Crystal record: CoPtIr2Ge2Si6 (Pm)

This crystal was modelled from CoNiGeSi3 (R3m; itself made from CoNiSi4 by substitution) by replacing Ni by Ir, then replacing 50% of the Co by Pt in an ordered pattern.

We optimised the atoms and lattice with plane-wave r2SCAN in our DFT code, keeping the symmetry. For comparison we relaxed it with the hybrid HSE06 (our DFT code) and PBEsol (our DFT code).

Computing times, on virtual CPUs of a shared AMD EPYC server
Method | k-points | One run
r2SCAN (our DFT code) | 8×5×5 | 2.6 min on 1 CPU
r2SCAN (VASP) | 8×5×5 | not given
PBEsol (our DFT code) | 8×5×5 | 1.7 min on 1 CPU
r2SCAN+rVV10 (our DFT code) | 8×5×5 | 2 min on 1 CPU
HSE06 (our DFT code) | 8×5×5 | 90 s on 8 CPUs
PBEsol+DMFT (w2dynamics) | 8×6×6 | not given
One run is the wall time to compute the 12-atom cell from scratch, at fixed geometry with those k-points, plus any analysis of its bands, orbitals and charges, which differs between methods. DMFT's k-points and times are for primitive cells, which can have fewer atoms, and one run covers its bands and all the iterations of its loop.

The properties listed below are for a state with no moment on Co. HSE06 tends to make a metal's bands too wide and its moments too large, so a GGA is often nearer to measurement. The density of states is a broadened average over interpolated bands, and can be 20% or more from the value at the Fermi level itself.

data_CoPtIr2Ge2Si6
_symmetry_space_group_name_H-M 'Pm'
_symmetry_Int_Tables_number 6
_cell_length_a 7.026
_cell_length_b 3.941
_cell_length_c 7.052
_cell_angle_alpha 90
_cell_angle_beta 110.73
_cell_angle_gamma 90
loop_
_atom_site_label
_atom_site_fract_x
_atom_site_fract_y
_atom_site_fract_z
Si1 0.1477 0.5 0.8824
Si2 0.6143 0 0.8877
Si3 0.1264 0 0.3762
Si4 0.6176 0.5 0.3524
Si5 0.8543 0.5 0.1262
Si6 0.3889 0 0.1169
Pt1 0.0006 0 0.0071
Co1 0.5022 0.5 0.0034
Ir1 0.9988 0.5 0.4943
Ir2 0.495 0 0.4851
Ge1 0.8709 0 0.6252
Ge2 0.3833 0.5 0.6432

Property | Method and value
Formation energy (eV/atom) | r2SCAN gives −0.381, HSE06 gives −0.419, PBEsol gives −0.460
Volume per atom (Å³) | r2SCAN gives 15.22, HSE06 gives 15.09, PBEsol gives 15.18
Density of states within 0.4 eV of E_F (states/eV per atom) | r2SCAN gives 0.27, HSE06 gives 0.22, PBEsol gives 0.29

It has no band gap in r2SCAN. It has none in HSE06 either. Dynamical mean-field theory (PBEsol+DMFT in w2dynamics; U = 7.3 eV and J = 0.88 eV on Co d) describes the paramagnet at 600 K. Such results depend on U and J. The paramagnet is a Fermi liquid. It has a mass enhancement of 1.0 and no large unscreened d moment.

At 0 K, the machine-learned potential PET-OMat-S finds no imaginary vibration in a supercell of 24 atoms. Its r2SCAN energy of mixing from CoIrGeSi3 and PtIrGeSi3 in the R3m structure is +9 meV/atom.